Relaxed structures: BaMgZn2Al2

One point defect at a time was put into BaMgZn2Al2: Mg vacancy; Al vacancy; Zn interstitial. The perfect cell has 24 atoms. Its lattice was held, and the atoms relaxed.

BaMgZn2Al2 (P-3m1), relaxed in N12 (VASP):
{"group": "P-3m1", "cell": {"a": 4.45, "c": 7.726}, "sites": [["Al", "2d", "1/3", "2/3", 0.3091], ["Ba", "1a", 0, 0, 0], ["Mg", "1b", 0, 0, 0.5], ["Zn", "2d", "1/3", "2/3", 0.6908]]}

BaMgZn2Al2 (P-3m1), relaxed in r2SCAN+D3(BJ)+SOC (our DFT code):
{"group": "P-3m1", "cell": {"a": 4.436, "c": 7.882}, "sites": [["Al", "2d", "1/3", "2/3", 0.3129], ["Ba", "1a", 0, 0, 0], ["Mg", "1b", 0, 0, 0.5], ["Zn", "2d", "1/3", "2/3", 0.6822]]}

A neutral Mg vacancy in BaMgZn2Al2 (P-3m1), 24-atom cell, relaxed in r2SCAN (our DFT code):
{"group": "P-3m1", "cell": {"a": 8.928, "c": 7.949}, "sites": [["Al", "2d", "1/3", "2/3", 0.6901], ["Al", "6i", 0.1599, 0.3197, 0.3381], ["Ba", "1a", 0, 0, 0], ["Ba", "3e", 0, 0.5, 0], ["Mg", "3f", 0, 0.5, 0.5], ["Zn", "2d", "1/3", "2/3", 0.327], ["Zn", "6i", 0.1691, 0.3382, 0.6876]]}

A neutral Mg vacancy in BaMgZn2Al2 (P-3m1), 24-atom cell, relaxed in PBEsol (our DFT code):
{"group": "P-3m1", "cell": {"a": 8.89, "c": 7.797}, "sites": [["Al", "2d", "1/3", "2/3", 0.693], ["Al", "6i", 0.1602, 0.3203, 0.3337], ["Ba", "1a", 0, 0, 0], ["Ba", "3e", 0, 0.5, 0], ["Mg", "3f", 0, 0.5, 0.5], ["Zn", "2d", "1/3", "2/3", 0.3212], ["Zn", "6i", 0.1689, 0.3378, 0.6898]]}

A neutral Mg vacancy in BaMgZn2Al2 (P-3m1), 24-atom cell, relaxed in N12 (VASP):
{"group": "P-3m1", "cell": {"a": 8.9, "c": 7.726}, "sites": [["Al", "2d", "1/3", "2/3", 0.6906], ["Al", "6i", 0.1631, 0.3262, 0.3275], ["Ba", "1a", 0, 0, 0], ["Ba", "3e", 0, 0.5, 0], ["Mg", "3f", 0, 0.5, 0.5], ["Zn", "2d", "1/3", "2/3", 0.3117], ["Zn", "6i", 0.1671, 0.3342, 0.688]]}

A neutral Mg vacancy in BaMgZn2Al2 (P-3m1), 24-atom cell, relaxed in r2SCAN+D3(BJ)+SOC (our DFT code):
{"group": "P-3m1", "cell": {"a": 8.872, "c": 7.882}, "sites": [["Al", "2d", "1/3", "2/3", 0.6903], ["Al", "6i", 0.1596, 0.3191, 0.3384], ["Ba", "1a", 0, 0, 0], ["Ba", "3e", 0, 0.5, 0], ["Mg", "3f", 0, 0.5, 0.5], ["Zn", "2d", "1/3", "2/3", 0.3262], ["Zn", "6i", 0.1691, 0.3382, 0.6889]]}

A neutral Al vacancy in BaMgZn2Al2 (P-3m1), 24-atom cell, relaxed in r2SCAN (our DFT code):
{"group": "P3m1", "cell": {"a": 8.928, "c": 7.949}, "sites": [["Al", "1a", 0, 0, 0.3273], ["Al", "3d", 0.165, 0.3301, 0.6846], ["Al", "3d", 0.5009, 0.0019, 0.3138], ["Ba", "1b", "1/3", "2/3", 0.9982], ["Ba", "3d", 0.3329, 0.1664, 0.0014], ["Mg", "1b", "1/3", "2/3", 0.4933], ["Mg", "3d", 0.347, 0.1735, 0.5058], ["Zn", "1a", 0, 0, 0.6843], ["Zn", "1c", "2/3", "1/3", 0.3154], ["Zn", "3d", 0.0086, 0.5043, 0.673], ["Zn", "3d", 0.167, 0.334, 0.3182]]}

A neutral Al vacancy in BaMgZn2Al2 (P-3m1), 24-atom cell, relaxed in PBEsol (our DFT code):
{"group": "P3m1", "cell": {"a": 8.89, "c": 7.797}, "sites": [["Al", "1a", 0, 0, 0.3225], ["Al", "3d", 0.1653, 0.3306, 0.6897], ["Al", "3d", 0.5006, 0.0012, 0.3093], ["Ba", "1b", "1/3", "2/3", 0.9986], ["Ba", "3d", 0.3338, 0.1669, 0.0017], ["Mg", "1b", "1/3", "2/3", 0.4947], ["Mg", "3d", 0.3469, 0.1735, 0.5061], ["Zn", "1a", 0, 0, 0.6866], ["Zn", "1c", "2/3", "1/3", 0.3132], ["Zn", "3d", 0.0056, 0.5028, 0.676], ["Zn", "3d", 0.1668, 0.3335, 0.3149]]}

A neutral Al vacancy in BaMgZn2Al2 (P-3m1), 24-atom cell, relaxed in N12 (VASP):
{"group": "P3m1", "cell": {"a": 8.9, "c": 7.726}, "sites": [["Al", "1a", 0, 0, 0.3144], ["Al", "3d", 0.1664, 0.3328, 0.692], ["Al", "3d", 0.5006, 0.0013, 0.3117], ["Ba", "1b", "1/3", "2/3", 0.9989], ["Ba", "3d", 0.3351, 0.1675, 0.0021], ["Mg", "1b", "1/3", "2/3", 0.4965], ["Mg", "3d", 0.3372, 0.1686, 0.5017], ["Zn", "1a", 0, 0, 0.6913], ["Zn", "1c", "2/3", "1/3", 0.3247], ["Zn", "3d", 0.1669, 0.3338, 0.308], ["Zn", "3d", 0.5012, 0.0023, 0.6789]]}

A neutral Al vacancy in BaMgZn2Al2 (P-3m1), 24-atom cell, relaxed in r2SCAN+D3(BJ)+SOC (our DFT code):
{"group": "P3m1", "cell": {"a": 8.872, "c": 7.882}, "sites": [["Al", "1a", 0, 0, 0.3264], ["Al", "3d", 0.1651, 0.3303, 0.6848], ["Al", "3d", 0.5008, 0.0016, 0.3132], ["Ba", "1b", "1/3", "2/3", 0.9979], ["Ba", "3d", 0.334, 0.167, 0.0008], ["Mg", "1b", "1/3", "2/3", 0.4939], ["Mg", "3d", 0.3466, 0.1733, 0.506], ["Zn", "1a", 0, 0, 0.6849], ["Zn", "1c", "2/3", "1/3", 0.3183], ["Zn", "3d", 0.007, 0.5035, 0.6737], ["Zn", "3d", 0.1669, 0.3338, 0.3174]]}

A neutral Zn interstitial in BaMgZn2Al2 (P-3m1), 24-atom cell, relaxed in r2SCAN (our DFT code):
{"group": "P3m1", "cell": {"a": 8.928, "c": 7.949}, "sites": [["Al", "1a", 0, 0, 0.3117], ["Al", "1c", "2/3", "1/3", 0.7651], ["Al", "3d", 0.1691, 0.3382, 0.6718], ["Al", "3d", 0.507, 0.0141, 0.2896], ["Ba", "1b", "1/3", "2/3", 0.9859], ["Ba", "3d", 0.2989, 0.1495, 0.9844], ["Mg", "1b", "1/3", "2/3", 0.478], ["Mg", "3d", 0.3253, 0.1627, 0.4962], ["Zn", "1a", 0, 0, 0.6613], ["Zn", "1c", "2/3", "1/3", 0.1253], ["Zn", "1c", "2/3", "1/3", 0.4325], ["Zn", "3d", 0.1684, 0.3367, 0.3057], ["Zn", "3d", 0.5044, 0.0088, 0.6667]]}

A neutral Zn interstitial in BaMgZn2Al2 (P-3m1), 24-atom cell, relaxed in PBEsol (our DFT code):
{"group": "P3m1", "cell": {"a": 8.89, "c": 7.797}, "sites": [["Al", "1a", 0, 0, 0.3081], ["Al", "1c", "2/3", "1/3", 0.771], ["Al", "3d", 0.1694, 0.3388, 0.6756], ["Al", "3d", 0.5073, 0.0146, 0.2859], ["Ba", "1b", "1/3", "2/3", 0.9856], ["Ba", "3d", 0.2986, 0.1493, 0.9847], ["Mg", "1b", "1/3", "2/3", 0.4778], ["Mg", "3d", 0.3247, 0.1624, 0.4954], ["Zn", "1a", 0, 0, 0.6636], ["Zn", "1c", "2/3", "1/3", 0.1234], ["Zn", "1c", "2/3", "1/3", 0.4362], ["Zn", "3d", 0.1687, 0.3375, 0.3021], ["Zn", "3d", 0.5048, 0.0095, 0.6689]]}

A neutral Zn interstitial in BaMgZn2Al2 (P-3m1), 24-atom cell, relaxed in N12 (VASP):
{"group": "P3m1", "cell": {"a": 8.9, "c": 7.726}, "sites": [["Al", "1a", 0, 0, 0.31], ["Al", "1c", "2/3", "1/3", 0.7619], ["Al", "3d", 0.1688, 0.3377, 0.6744], ["Al", "3d", 0.5074, 0.0148, 0.2837], ["Ba", "1b", "1/3", "2/3", 0.9868], ["Ba", "3d", 0.2973, 0.1487, 0.9848], ["Mg", "1b", "1/3", "2/3", 0.4811], ["Mg", "3d", 0.3283, 0.1642, 0.4951], ["Zn", "1a", 0, 0, 0.663], ["Zn", "1c", "2/3", "1/3", 0.1109], ["Zn", "1c", "2/3", "1/3", 0.4249], ["Zn", "3d", 0.1692, 0.3383, 0.2997], ["Zn", "3d", 0.5028, 0.0055, 0.6839]]}

A neutral Zn interstitial in BaMgZn2Al2 (P-3m1), 24-atom cell, relaxed in r2SCAN+D3(BJ)+SOC (our DFT code):
{"group": "P3m1", "cell": {"a": 8.872, "c": 7.882}, "sites": [["Al", "1a", 0, 0, 0.3116], ["Al", "1c", "2/3", "1/3", 0.7671], ["Al", "3d", 0.1692, 0.3385, 0.6723], ["Al", "3d", 0.507, 0.0141, 0.2887], ["Ba", "1b", "1/3", "2/3", 0.9856], ["Ba", "3d", 0.298, 0.149, 0.9846], ["Mg", "1b", "1/3", "2/3", 0.4777], ["Mg", "3d", 0.3252, 0.1626, 0.4961], ["Zn", "1a", 0, 0, 0.6615], ["Zn", "1c", "2/3", "1/3", 0.1247], ["Zn", "1c", "2/3", "1/3", 0.4337], ["Zn", "3d", 0.1684, 0.3369, 0.305], ["Zn", "3d", 0.5046, 0.0092, 0.667]]}
